Relaxed structures: Rb3KCu2P2

In Rb3KCu2P2, one K atom in 6 was replaced by Sr or Ba. All runs used one cell of 48 atoms, in which the atoms and the lattice relaxed.

Rb3KCu2P2 (Pm), relaxed in r2SCAN (our DFT code):
{"group": "Pm", "cell": {"a": 6.207, "b": 5.916, "c": 6.516, "beta": 107.91}, "sites": [["Cu", "2c", 0.4731, 0.2509, 0.809], ["K", "1a", 0.2816, 0, 0.3087], ["P", "1a", 0.6805, 0, 0.0418], ["P", "1b", 0.2579, 0.5, 0.5796], ["Rb", "1a", 0.9393, 0, 0.6319], ["Rb", "1b", 0.0095, 0.5, 0.9937], ["Rb", "1b", 0.6662, 0.5, 0.3224]]}

Rb3KCu2P2 (Pm), relaxed in r2SCAN+D3(BJ)-ATM (our DFT code):
{"group": "Pm", "cell": {"a": 6.163, "b": 5.847, "c": 6.468, "beta": 107.72}, "sites": [["Cu", "2c", 0.4734, 0.249, 0.8089], ["K", "1b", 0.28, 0.5, 0.3056], ["P", "1a", 0.2552, 0, 0.5774], ["P", "1b", 0.6834, 0.5, 0.0442], ["Rb", "1a", 0.0111, 0, 0.9952], ["Rb", "1a", 0.6665, 0, 0.3247], ["Rb", "1b", 0.9383, 0.5, 0.631]]}

Rb3KCu2P2 (Pm), relaxed in HSE12s (VASP):
{"group": "Pm", "cell": {"a": 6.236, "b": 5.962, "c": 6.529, "beta": 107.4}, "sites": [["Cu", "2c", 0.4727, 0.2493, 0.8094], ["K", "1b", 0.2802, 0.5, 0.3038], ["P", "1a", 0.2551, 0, 0.5788], ["P", "1b", 0.6842, 0.5, 0.0431], ["Rb", "1a", 0.0096, 0, 0.9961], ["Rb", "1a", 0.6668, 0, 0.325], ["Rb", "1b", 0.9398, 0.5, 0.6302]]}

Sr substituting for K in Rb3KCu2P2 (Pm), 1 in 6, relaxed in r2SCAN (our DFT code):
48
Lattice="0 11.7022 0 7.9977 -5.8511 -6.5015 -2.2066 0 -12.6674" pbc="T T T"
P 6.287 -5.654 -15.645
P 6.287 -0.197 -15.645
Rb 3.959 -2.926 -15.043
Rb 4.077 2.926 -15.008
Cu 1.053 -1.458 -13.929
Cu 0.992 1.414 -13.899
Cu 0.992 4.437 -13.899
Cu 1.053 7.309 -13.929
Rb -2.012 -0.072 -12.786
Rb 4.051 -0.04 -12.847
Rb -2.012 5.923 -12.786
Rb 4.051 5.891 -12.847
P 1.773 8.777 -12.409
P 1.518 2.926 -12.336
K 4.937 -2.926 -10.767
Rb 1.316 -0.042 -10.69
K 4.854 2.926 -10.731
Rb 1.316 5.893 -10.69
K -1.184 8.777 -10.675
Sr -1.27 2.926 -10.618
P 4.365 -0.069 -9.057
P 4.365 5.92 -9.057
Rb 2.185 8.777 -8.702
Rb 2.202 2.926 -8.636
Cu 5.192 1.439 -7.653
Cu 5.192 4.412 -7.653
Cu -0.957 7.145 -7.653
Cu -0.957 10.408 -7.653
Cu 5.253 -1.52 -7.615
Cu -0.898 1.586 -7.592
Cu -0.898 4.265 -7.592
Cu 5.253 7.372 -7.615
Rb 2.021 0.004 -6.442
Rb 2.021 5.847 -6.442
P 5.983 2.926 -6.201
P -0.36 8.777 -6.238
P 6.167 -2.926 -6.121
P -0.115 2.926 -5.982
Rb 5.434 0.022 -4.489
Rb 5.434 5.829 -4.489
K 3.059 8.777 -4.477
K 3.017 2.926 -4.434
Rb -0.671 -0.027 -4.32
Rb -0.671 5.878 -4.32
P 2.488 -0.025 -2.781
P 2.488 5.876 -2.781
Rb 0.319 8.777 -2.363
Rb 0.336 2.926 -2.346

Sr substituting for K in Rb3KCu2P2 (Pm), 1 in 6, relaxed in PBEsol (our DFT code):
48
Lattice="0 11.591 0 7.9638 -5.7955 -6.3688 -2.2457 0 -12.4683" pbc="T T T"
P 6.174 -5.594 -15.367
P 6.174 -0.202 -15.367
Rb 3.917 -2.898 -14.772
Rb 4.026 2.898 -14.746
Cu 0.998 -1.441 -13.691
Cu 0.931 1.396 -13.661
Cu 0.931 4.4 -13.661
Cu 0.998 7.237 -13.691
Rb -2.072 -0.065 -12.59
Rb 3.944 -0.034 -12.617
Rb 3.944 5.829 -12.617
Rb -2.072 5.861 -12.59
P 1.743 8.693 -12.183
P 1.49 2.898 -12.114
K 4.934 -2.898 -10.604
K 4.859 2.898 -10.558
Rb 1.239 -0.039 -10.483
Sr -1.29 2.898 -10.462
Rb 1.239 5.835 -10.483
K -1.197 8.693 -10.501
P 4.306 -0.068 -8.909
P 4.306 5.864 -8.909
Rb 2.201 8.693 -8.557
Rb 2.206 2.898 -8.497
Cu 5.228 -1.503 -7.481
Cu 5.167 1.422 -7.515
Cu -0.92 1.556 -7.46
Cu -0.92 4.24 -7.46
Cu 5.167 4.373 -7.515
Cu -0.989 7.067 -7.526
Cu 5.228 7.299 -7.481
Cu -0.989 10.32 -7.526
Rb 1.991 -0.003 -6.333
Rb 1.991 5.798 -6.333
P 5.986 2.898 -6.076
P -0.339 8.693 -6.149
P 6.169 -2.898 -6.003
P -0.085 2.898 -5.895
Rb 5.392 0.019 -4.397
K 3.033 2.898 -4.364
Rb 5.392 5.777 -4.397
K 3.082 8.693 -4.397
Rb -0.705 -0.026 -4.25
Rb -0.705 5.822 -4.25
P 2.448 -0.027 -2.738
P 2.448 5.822 -2.738
Rb 0.347 2.898 -2.313
Rb 0.338 8.693 -2.322

Sr substituting for K in Rb3KCu2P2 (Pm), 1 in 6, relaxed in r2SCAN+D3(BJ)-ATM (our DFT code):
48
Lattice="0 11.5778 0 7.9324 -5.7889 -6.4424 -2.2147 0 -12.5843" pbc="T T T"
P 6.194 -5.612 -15.528
P 6.194 -0.177 -15.528
Rb 3.901 -2.894 -14.942
Rb 4.017 2.894 -14.923
Cu 1.018 -1.442 -13.83
Cu 0.962 1.407 -13.798
Cu 0.962 4.382 -13.798
Cu 1.018 7.231 -13.83
Rb -2.018 -0.077 -12.693
Rb 3.988 -0.027 -12.743
Rb 3.988 5.816 -12.743
Rb -2.018 5.866 -12.693
P 1.748 8.683 -12.307
P 1.517 2.894 -12.229
K 4.886 -2.894 -10.716
K 4.806 2.894 -10.674
Rb 1.28 -0.046 -10.59
Sr -1.273 2.894 -10.557
Rb 1.28 5.835 -10.59
K -1.191 8.683 -10.614
P 4.307 -0.065 -9.005
P 4.307 5.854 -9.005
Rb 2.182 2.894 -8.581
Rb 2.159 8.683 -8.645
Cu 5.206 -1.5 -7.56
Cu 5.147 1.423 -7.594
Cu 5.147 4.366 -7.594
Cu -0.957 7.079 -7.589
Cu 5.206 7.289 -7.56
Cu -0.957 10.288 -7.589
Cu -0.909 1.556 -7.539
Cu -0.909 4.233 -7.539
Rb 2.004 0.003 -6.383
Rb 2.004 5.786 -6.383
P -0.328 8.683 -6.166
P 6.123 -2.894 -6.064
P 5.943 2.894 -6.135
P -0.11 2.894 -5.944
K 3.023 8.683 -4.462
Rb 5.379 0.019 -4.442
K 2.992 2.894 -4.412
Rb 5.379 5.77 -4.442
Rb -0.678 -0.024 -4.278
Rb -0.678 5.813 -4.278
P 2.454 -0.019 -2.766
P 2.454 5.808 -2.766
Rb 0.306 8.683 -2.363
Rb 0.322 2.894 -2.344

Sr substituting for K in Rb3KCu2P2 (Pm), 1 in 6, relaxed in HSE06 (our DFT code):
48
Lattice="0 11.9749 0 8.1436 -5.9875 -6.451 -2.2801 0 -12.6098" pbc="T T T"
P 6.348 -5.734 -15.529
P 6.348 -0.253 -15.529
Rb 4.031 -2.994 -14.93
Rb 4.116 2.994 -14.906
Cu 1.031 -1.505 -13.847
Cu 0.945 1.447 -13.827
Cu 0.945 4.541 -13.827
Cu 1.031 7.493 -13.847
Rb 4.036 -0.054 -12.761
Rb 4.036 6.042 -12.761
P 1.468 2.994 -12.263
P 1.786 8.981 -12.33
K 5.073 -2.994 -10.706
K 4.99 2.994 -10.691
Rb 1.274 -0.038 -10.612
Sr -1.318 2.994 -10.593
Rb 1.274 6.026 -10.612
K -1.22 8.981 -10.645
P 4.428 -0.073 -8.991
P 4.428 6.06 -8.991
Rb 2.283 8.981 -8.667
Rb 2.283 2.994 -8.593
Cu -1.03 7.32 -7.654
Cu -1.03 10.642 -7.654
Cu 5.357 -1.549 -7.558
Cu 5.286 1.474 -7.607
Cu 5.286 4.513 -7.607
Cu 5.357 7.537 -7.558
Cu -0.923 1.627 -7.522
Cu -0.923 4.361 -7.522
Rb 2.025 -0.006 -6.414
Rb 2.025 5.994 -6.414
P -0.375 8.981 -6.269
P 6.118 2.994 -6.17
P 6.315 -2.994 -6.089
P -0.068 2.994 -5.952
Rb 5.523 0.023 -4.449
K 3.104 2.994 -4.431
Rb 5.523 5.964 -4.449
K 3.189 8.981 -4.446
Rb -0.718 -0.03 -4.306
Rb -0.718 6.018 -4.306
P 2.522 -0.042 -2.754
P 2.522 6.029 -2.754
Rb 0.378 8.981 -2.355
Rb 0.382 2.994 -2.337
Rb 0.159 -0.068 -0.133
Rb 0.159 6.055 -0.133

Ba substituting for K in Rb3KCu2P2 (Pm), 1 in 6, spin-polarized, relaxed in r2SCAN (our DFT code):
48
Lattice="0 11.7231 0 8.0327 -5.8615 -6.4589 -2.2569 0 -12.6385" pbc="T T T"
P 6.294 -5.721 -15.538
P 6.294 -0.141 -15.538
Rb 3.989 -2.931 -14.989
Rb 4.123 2.931 -14.998
Cu 1.015 -1.456 -13.89
Cu 0.982 1.444 -13.866
Cu 0.982 4.418 -13.866
Cu 1.015 7.318 -13.89
Rb 4.033 -0.01 -12.799
Rb 4.033 5.872 -12.799
P 1.699 2.931 -12.354
P 1.766 8.792 -12.391
K 4.929 -2.931 -10.744
Rb 1.298 -0.048 -10.663
Ba -1.248 2.931 -10.685
K 4.883 2.931 -10.711
Rb 1.298 5.909 -10.663
K -1.189 8.792 -10.663
P 4.344 -0.047 -9.026
P 4.344 5.909 -9.026
Rb 2.185 8.792 -8.663
Rb 2.21 2.931 -8.611
Cu 5.222 -1.51 -7.593
Cu 5.19 1.448 -7.616
Cu -0.931 1.577 -7.559
Cu -0.931 4.285 -7.559
Cu 5.19 4.414 -7.616
Cu -0.967 7.209 -7.599
Cu 5.222 7.371 -7.593
Cu -0.967 10.375 -7.599
Rb 1.999 0.004 -6.408
Rb 1.999 5.857 -6.408
P 6.001 2.931 -6.167
P -0.305 8.792 -6.164
P 6.115 -2.931 -6.112
P -0.129 2.931 -5.973
Rb 5.426 0.021 -4.433
K 3.027 2.931 -4.409
Rb 5.426 5.84 -4.433
K 3.052 8.792 -4.444
Rb -0.707 -0.018 -4.295
Rb -0.707 5.88 -4.295
P 2.458 -0.006 -2.733
P 2.458 5.867 -2.733
Rb 0.308 2.931 -2.361
Rb 0.315 8.792 -2.368
Rb 0.143 -0.086 -0.116
Rb 0.143 5.948 -0.116

Ba substituting for K in Rb3KCu2P2 (Pm), 1 in 6, spin-polarized, relaxed in PBEsol (our DFT code):
48
Lattice="0 11.596 0 7.9905 -5.798 -6.3354 -2.2868 0 -12.4488" pbc="T T T"
P 6.186 -5.656 -15.286
P 6.186 -0.142 -15.286
Rb 3.945 -2.899 -14.734
Rb 4.069 2.899 -14.748
Cu 0.968 -1.44 -13.666
Cu 0.968 7.238 -13.666
Cu 0.927 1.42 -13.642
Cu 0.927 4.378 -13.642
Rb 3.945 -0.008 -12.582
Rb 3.945 5.806 -12.582
P 1.746 8.697 -12.177
P 1.658 2.899 -12.142
K 4.916 -2.899 -10.58
Rb 1.23 -0.045 -10.474
Ba -1.266 2.899 -10.521
K 4.871 2.899 -10.546
Rb 1.23 5.843 -10.474
K -1.196 8.697 -10.504
P 4.281 -0.051 -8.882
P 4.281 5.849 -8.882
Rb 2.207 2.899 -8.476
Rb 2.186 8.697 -8.525
Cu 5.196 -1.496 -7.463
Cu 5.159 1.429 -7.485
Cu 5.159 4.37 -7.485
Cu -0.995 7.122 -7.479
Cu 5.196 7.294 -7.463
Cu -0.995 10.272 -7.479
Cu -0.949 1.541 -7.437
Cu -0.949 4.257 -7.437
Rb 1.966 -0.001 -6.304
Rb 1.966 5.799 -6.304
P -0.291 8.697 -6.071
P 6.128 -2.899 -5.998
P 5.997 2.899 -6.049
P -0.11 2.899 -5.891
K 3.071 8.697 -4.374
Rb 5.38 0.018 -4.347
K 3.04 2.899 -4.348
Rb 5.38 5.78 -4.347
Rb -0.738 -0.018 -4.225
Rb -0.738 5.816 -4.225
P 2.417 -0.011 -2.698
P 2.417 5.809 -2.698
Rb 0.326 2.899 -2.328
Rb 0.331 8.697 -2.33
Rb 0.129 -0.079 -0.118
Rb 0.129 5.877 -0.118

Ba substituting for K in Rb3KCu2P2 (Pm), 1 in 6, spin-polarized, relaxed in r2SCAN+D3(BJ)-ATM (our DFT code):
48
Lattice="0 11.5951 0 7.9716 -5.7975 -6.3908 -2.2726 0 -12.5462" pbc="T T T"
P 6.201 -5.675 -15.411
P 6.201 -0.123 -15.411
Rb 3.933 -2.899 -14.877
Rb 4.064 2.899 -14.896
Cu 0.974 -1.441 -13.777
Cu 0.944 1.432 -13.753
Cu 0.944 4.366 -13.753
Cu 0.974 7.239 -13.777
Rb 3.977 -0.005 -12.679
Rb 3.977 5.803 -12.679
Rb -2.137 -0.089 -12.649
Rb -2.137 5.886 -12.649
P 1.746 8.696 -12.278
P 1.693 2.899 -12.243
K 4.882 -2.899 -10.677
Rb 1.258 -0.047 -10.557
Ba -1.252 2.899 -10.623
K 4.841 2.899 -10.645
Rb 1.258 5.845 -10.557
K -1.199 8.696 -10.602
P 4.288 -0.044 -8.965
P 4.288 5.841 -8.965
Rb 2.189 2.899 -8.551
Rb 2.158 8.696 -8.603
Cu 5.173 -1.49 -7.526
Cu 5.142 1.432 -7.546
Cu -0.941 1.545 -7.506
Cu -0.941 4.253 -7.506
Cu 5.142 4.366 -7.546
Cu -0.969 7.139 -7.536
Cu 5.173 7.287 -7.526
Cu -0.969 10.254 -7.536
Rb 1.984 0.002 -6.342
Rb 1.984 5.795 -6.342
P 5.957 2.899 -6.088
P -0.278 8.696 -6.094
P 6.068 -2.899 -6.041
P -0.126 2.899 -5.932
Rb 5.371 0.018 -4.367
K 2.998 2.899 -4.382
Rb 5.371 5.779 -4.367
K 3.015 8.696 -4.419
Rb -0.715 -0.016 -4.253
Rb -0.715 5.813 -4.253
P 2.416 -0.004 -2.71
P 2.416 5.801 -2.71
Rb 0.29 2.899 -2.352
Rb 0.295 8.696 -2.36
